Relaxed structures: TaW3Se4Te4

In TaW3Se4Te4, every Ta atom was replaced by V, Nb or Re. Each began in the structure of TaW3Se4Te4, and the atoms and the lattice relaxed within its symmetry.

VW3Se4Te4 (P3m1), spin-polarized, relaxed in r2SCAN+rVV10:
{"group": "P3m1", "cell": {"a": 3.428, "c": 27.23}, "sites": [["Se", "1a", 0, 0, 0.3086], ["Se", "1a", 0, 0, 0.807], ["Se", "1c", "2/3", "1/3", 0.1918], ["Se", "1c", "2/3", "1/3", 0.6897], ["Te", "1a", 0, 0, 0.4357], ["Te", "1a", 0, 0, 0.934], ["Te", "1c", "2/3", "1/3", 0.0647], ["Te", "1c", "2/3", "1/3", 0.5675], ["V", "1a", 0, 0, 0.6346], ["W", "1a", 0, 0, 0.1328], ["W", "1c", "2/3", "1/3", 0.3676], ["W", "1c", "2/3", "1/3", 0.866]]}

VW3Se4Te4 (P3m1), spin-polarized, relaxed in rVV10:
{"group": "P3m1", "cell": {"a": 3.482, "c": 27.27}, "sites": [["Se", "1a", 0, 0, 0.3078], ["Se", "1a", 0, 0, 0.8052], ["Se", "1c", "2/3", "1/3", 0.1929], ["Se", "1c", "2/3", "1/3", 0.6906], ["Te", "1a", 0, 0, 0.437], ["Te", "1a", 0, 0, 0.9344], ["Te", "1c", "2/3", "1/3", 0.0637], ["Te", "1c", "2/3", "1/3", 0.5672], ["V", "1a", 0, 0, 0.6353], ["W", "1a", 0, 0, 0.1329], ["W", "1c", "2/3", "1/3", 0.3677], ["W", "1c", "2/3", "1/3", 0.8652]]}

NbW3Se4Te4 (P3m1), relaxed in rVV10:
{"group": "P3m1", "cell": {"a": 3.508, "c": 27.381}, "sites": [["Nb", "1a", 0, 0, 0.6342], ["Se", "1a", 0, 0, 0.3066], ["Se", "1a", 0, 0, 0.8081], ["Se", "1c", "2/3", "1/3", 0.1925], ["Se", "1c", "2/3", "1/3", 0.6947], ["Te", "1a", 0, 0, 0.4346], ["Te", "1a", 0, 0, 0.936], ["Te", "1c", "2/3", "1/3", 0.0645], ["Te", "1c", "2/3", "1/3", 0.5624], ["W", "1a", 0, 0, 0.1331], ["W", "1c", "2/3", "1/3", 0.3659], ["W", "1c", "2/3", "1/3", 0.8675]]}

ReW3Se4Te4 (P3m1), spin-polarized, unstable to distortion according to a learned potential, relaxed in rVV10:
{"group": "P3m1", "cell": {"a": 3.484, "c": 27.332}, "sites": [["Re", "1a", 0, 0, 0.6342], ["Se", "1a", 0, 0, 0.3079], ["Se", "1a", 0, 0, 0.8061], ["Se", "1c", "2/3", "1/3", 0.1927], ["Se", "1c", "2/3", "1/3", 0.6913], ["Te", "1a", 0, 0, 0.4369], ["Te", "1a", 0, 0, 0.935], ["Te", "1c", "2/3", "1/3", 0.0638], ["Te", "1c", "2/3", "1/3", 0.5655], ["W", "1a", 0, 0, 0.1328], ["W", "1c", "2/3", "1/3", 0.3679], ["W", "1c", "2/3", "1/3", 0.866]]}
